Relaxed structures: AlBN2

Biaxial strain was applied to AlBN2 in the (100) plane. Positive strain is tensile. Indices refer to the conventional cell of the ordered crystal (Cm). The atoms and the rest of the lattice relaxed, so that the only stress is the imposed one.

AlBN2 (Cm), -1.6% biaxial strain in the (100) plane, relaxed in PBEsol (VASP):
{"group": "Cm", "cell": {"a": 5.667, "b": 2.67, "c": 4.753, "beta": 101.15}, "sites": [["Al", "2a", 0.4181, 0, 0.4698], ["B", "2a", 0.0186, 0, 0.0066], ["N", "2a", 0.0829, 0, 0.326], ["N", "2a", 0.4831, 0, 0.8651]]}

AlBN2 (Cm), -0.8% biaxial strain in the (100) plane, relaxed in PBEsol (VASP):
{"group": "Cm", "cell": {"a": 5.658, "b": 2.692, "c": 4.791, "beta": 102.45}, "sites": [["Al", "2a", 0.4196, 0, 0.4701], ["B", "2a", 0.0169, 0, 0.0065], ["N", "2a", 0.0799, 0, 0.3257], ["N", "2a", 0.4863, 0, 0.8652]]}

AlBN2 (Cm), +0.8% biaxial strain in the (100) plane, relaxed in PBEsol (VASP):
{"group": "Cm", "cell": {"a": 5.637, "b": 2.735, "c": 4.868, "beta": 104.8}, "sites": [["Al", "2a", 0.4228, 0, 0.471], ["B", "2a", 0.0135, 0, 0.0061], ["N", "2a", 0.0744, 0, 0.3245], ["N", "2a", 0.4919, 0, 0.8659]]}

AlBN2 (Cm), +1.6% biaxial strain in the (100) plane, relaxed in PBEsol (VASP):
{"group": "Cm", "cell": {"a": 5.625, "b": 2.757, "c": 4.908, "beta": 105.78}, "sites": [["Al", "2a", 0.4246, 0, 0.4715], ["B", "2a", 0.0118, 0, 0.0059], ["N", "2a", 0.0722, 0, 0.3237], ["N", "2a", 0.4941, 0, 0.8664]]}

AlBN2 (Cm), +1.6% biaxial strain in the (100) plane, other dimensions held, relaxed in PBEsol (VASP):
{"group": "Cm", "cell": {"a": 5.653, "b": 2.757, "c": 4.907, "beta": 103.87}, "sites": [["Al", "2a", 0.4228, 0, 0.4716], ["B", "2a", 0.0144, 0, 0.0064], ["N", "2a", 0.0747, 0, 0.3234], ["N", "2a", 0.4908, 0, 0.8662]]}
